Relaxed structures: In2Ga2P3As

In In2Ga2P3As, every P atom was replaced by N or Sb. Each began in the structure of In2Ga2P3As, and the atoms and the lattice relaxed within its symmetry.

In2Ga2N3As (R3m), unstable to distortion according to a learned potential, relaxed in PBEsol (VASP):
{"group": "R3m", "cell": {"a": 3.229, "c": 42.219}, "sites": [["As", "3a", 0, 0, 0.9629], ["Ga", "3a", 0, 0, 0.0221], ["Ga", "3a", 0, 0, 0.7505], ["In", "3a", 0, 0, 0.2231], ["In", "3a", 0, 0, 0.4834], ["N", "3a", 0, 0, 0.1718], ["N", "3a", 0, 0, 0.432], ["N", "3a", 0, 0, 0.7043]]}

In2Ga2Sb3As (R3m), relaxed in r2SCAN (VASP):
{"group": "R3m", "cell": {"a": 4.407, "c": 43.293}, "sites": [["As", "3a", 0, 0, 0.0582], ["Ga", "3a", 0, 0, 0.0013], ["Ga", "3a", 0, 0, 0.2534], ["In", "3a", 0, 0, 0.5015], ["In", "3a", 0, 0, 0.7443], ["Sb", "3a", 0, 0, 0.3148], ["Sb", "3a", 0, 0, 0.5668], ["Sb", "3a", 0, 0, 0.8097]]}

In2Ga2Sb3As (R3m), relaxed in rev-vdW-DF2 (CP2K):
{"group": "R3m", "cell": {"a": 4.47, "c": 43.818}, "sites": [["As", "3a", 0, 0, 0.9418], ["Ga", "3a", 0, 0, 0.7467], ["Ga", "3a", 0, 0, 0.999], ["In", "3a", 0, 0, 0.2558], ["In", "3a", 0, 0, 0.4984], ["Sb", "3a", 0, 0, 0.1902], ["Sb", "3a", 0, 0, 0.4331], ["Sb", "3a", 0, 0, 0.6852]]}
